Relaxed structures: ZrCo6Ge6

In ZrCo6Ge6, every Zr atom was replaced by Hf or Ta. Each began in the structure of ZrCo6Ge6, and the atoms and the lattice relaxed within its symmetry.

ZrCo6Ge6 (P6/mmm), relaxed in LDA (VASP):
{"group": "P6/mmm", "cell": {"a": 4.963, "c": 7.646}, "sites": [["Co", "6i", 0, 0.5, 0.2498], ["Ge", "2c", "1/3", "2/3", 0], ["Ge", "2d", "1/3", "2/3", 0.5], ["Ge", "2e", 0, 0, 0.3394], ["Zr", "1a", 0, 0, 0]]}

HfCo6Ge6 (P6/mmm), unstable to distortion according to a learned potential, relaxed in PBE (GPAW):
{"group": "P6/mmm", "cell": {"a": 5.058, "c": 7.782}, "sites": [["Co", "6i", 0, 0.5, 0.2494], ["Ge", "2c", "1/3", "2/3", 0], ["Ge", "2d", "1/3", "2/3", 0.5], ["Ge", "2e", 0, 0, 0.3399], ["Hf", "1a", 0, 0, 0]]}

HfCo6Ge6 (P6/mmm), unstable to distortion according to a learned potential, relaxed in LDA (VASP):
{"group": "P6/mmm", "cell": {"a": 4.952, "c": 7.641}, "sites": [["Co", "6i", 0, 0.5, 0.2493], ["Ge", "2c", "1/3", "2/3", 0], ["Ge", "2d", "1/3", "2/3", 0.5], ["Ge", "2e", 0, 0, 0.3389], ["Hf", "1a", 0, 0, 0]]}

TaCo6Ge6 (P6/mmm), unstable to distortion according to a learned potential, relaxed in PBE (GPAW):
{"group": "P6/mmm", "cell": {"a": 5.025, "c": 7.757}, "sites": [["Co", "6i", 0, 0.5, 0.2488], ["Ge", "2c", "1/3", "2/3", 0], ["Ge", "2d", "1/3", "2/3", 0.5], ["Ge", "2e", 0, 0, 0.3353], ["Ta", "1a", 0, 0, 0]]}

TaCo6Ge6 (P6/mmm), unstable to distortion according to a learned potential, relaxed in LDA (VASP):
{"group": "P6/mmm", "cell": {"a": 4.925, "c": 7.622}, "sites": [["Co", "6i", 0, 0.5, 0.2489], ["Ge", "2c", "1/3", "2/3", 0], ["Ge", "2d", "1/3", "2/3", 0.5], ["Ge", "2e", 0, 0, 0.3348], ["Ta", "1a", 0, 0, 0]]}
